Crystal record: Tl2PBr (P4/mmm)

This crystal was modelled from In2PBr (Ima2; itself made from InTe by substitution) by replacing In by Sc, then replacing Sc by Tl.

Structure relaxed by PBEsol in the program VASP. Also run on that structure: r2SCAN+rVV10 (VASP). Relaxed separately: the machine-learned potential SevenNet-0.

Computing times, on virtual CPUs of a shared server
Method | k-points | One run
PBEsol (VASP) | 7×7×11 | 50 s on 1 CPU
r2SCAN+rVV10 (VASP) | 7×7×11 | 5.7 min on 1 CPU
SevenNet-0 | n/a | under 1 s on 1 CPU
One run is the wall time to compute the 4-atom cell from scratch, at fixed geometry with those k-points, plus any analysis of its bands, orbitals and charges, which differs between methods.

A machine-learned potential finds that this structure, once disturbed, distorts and gains at least 308 meV per atom. The density of states is a broadened average over interpolated bands, and can be 20% or more from the value at the Fermi level itself. The formation energy's elemental references include the Br2 molecule and orthorhombic P. The Fermi velocity is from interpolated bands, which at times puts it 10 to 20% too low.

Property | Method and value
Formation energy (eV/atom) | PBEsol gives −0.044, SevenNet-0 gives −0.022
Volume per atom (Å³) | PBEsol gives 24.97, SevenNet-0 gives 25.21
Bulk modulus (GPa) | SevenNet-0 gives 42
Density of states at E_F (states/eV per atom) | PBEsol gives 0.42, r2SCAN+rVV10 gives 0.37
Mean Fermi velocity (10⁵ m/s) | PBEsol gives 6.4, r2SCAN+rVV10 gives 7.0

It has no band gap in PBEsol, and the states at the Fermi level are mainly P p and Tl s. Local-orbital PBE in the program CP2K disagrees on the volume per atom, giving 27.85 Å³.

At 0 K, SevenNet-0 finds it unstable, with imaginary vibration at the zone centre (down to 91i cm⁻¹).

data_Tl2PBr
_symmetry_space_group_name_H-M 'P4/mmm'
_symmetry_Int_Tables_number 123
_cell_length_a 5.397
_cell_length_b 5.397
_cell_length_c 3.429
_cell_angle_alpha 90
_cell_angle_beta 90
_cell_angle_gamma 90
loop_
_atom_site_label
_atom_site_fract_x
_atom_site_fract_y
_atom_site_fract_z
P1 0 0 0
Br1 0.5 0.5 0
Tl1 0 0.5 0.5